Crystal record: Zr9V4Ni (P63/mmc)

The starting structure is that of Zr9Mo4Ni (P63/mmc), with Mo replaced by V.

Method
VASP relaxed the atoms and the lattice in PBE, with PBE PAW potentials (V_pv, Ni_pv, Zr_sv), a 520 eV cutoff, Gaussian smearing of 0.1 eV and 4×4×3 k-points along the computed cell's own vectors. The spins are collinear and spin–orbit coupling is left out, so no moment has an orbital part. An atom's moment is the part within a sphere round it, so the atoms' moments needn't add up to the cell's.

Computing times, on virtual CPUs of a shared server
Method | k-points | Work | Runs | Total CPU time
PBE (VASP) | 4×4×3 | 1 cell of 28 atoms, relaxed | 6 | 8.4 h
A total includes any relaxation, mostly from another method's geometry, and further runs for band edges, spin states, other properties or references, whose cells and meshes can differ.

The PBE formation energy is against the pure elements, each relaxed by the same method, and has no fitted corrections. In a test on known compounds, such values lay typically 0.05 eV per atom from measured enthalpies, and over 0.18 in one case of ten. It doesn't show whether the crystal is stable against other compounds.

Results
Net spin moment of the 28-atom cell: PBE gives 0.00 μB
Formation energy: PBE gives −0.044 eV/atom
Volume: PBE gives 19.54 Å³ per atom

In PBE the state given has no atom with a moment of 0.1 μB or more, and no gap or one of under 0.1 eV. Its spins started with sizes of 2.5 μB on V and 1.5 μB on Ni. The crystal was first relaxed from a start with parallel spins, and two other patterns of signs were then tried at that geometry. Both ended with much the same moments as the first. An order that wasn't tried may lie lower. The relaxation kept the symmetry of the atoms and their starting spins. Any distortions of under 0.02 Å were then averaged out.

Structure
The crystal is hexagonal (P63/mmc). Its 28-atom cell in POSCAR format:
Zr9V4Ni
1.0
8.8458 0 0
-4.4229 7.6606 0
0 0 8.0751
V Ni Zr
8 2 18
Direct
0.1062 0.2125 0.75
0.7875 0.8938 0.75
0.1062 0.8938 0.75
0.8938 0.7875 0.25
0.2125 0.1062 0.25
0.8938 0.1062 0.25
0 0 0
0 0 0.5
0.6667 0.3333 0.75
0.3333 0.6667 0.25
0.803 0.606 0.9432
0.394 0.197 0.9432
0.803 0.197 0.9432
0.197 0.394 0.0568
0.606 0.803 0.0568
0.197 0.803 0.0568
0.197 0.394 0.4432
0.606 0.803 0.4432
0.197 0.803 0.4432
0.803 0.606 0.5568
0.394 0.197 0.5568
0.803 0.197 0.5568
0.4568 0.9136 0.75
0.0864 0.5432 0.75
0.4568 0.5432 0.75
0.5432 0.0864 0.25
0.9136 0.4568 0.25
0.5432 0.4568 0.25

Spin moments in μB, in the same order of atoms:
PBE: 0.00 0.00 0.00 0.00 0.00 0.00 0.00 0.00 0.00 0.00 0.00 0.00 0.00 0.00 0.00 0.00 0.00 0.00 0.00 0.00 0.00 0.00 0.00 0.00 0.00 0.00 0.00 0.00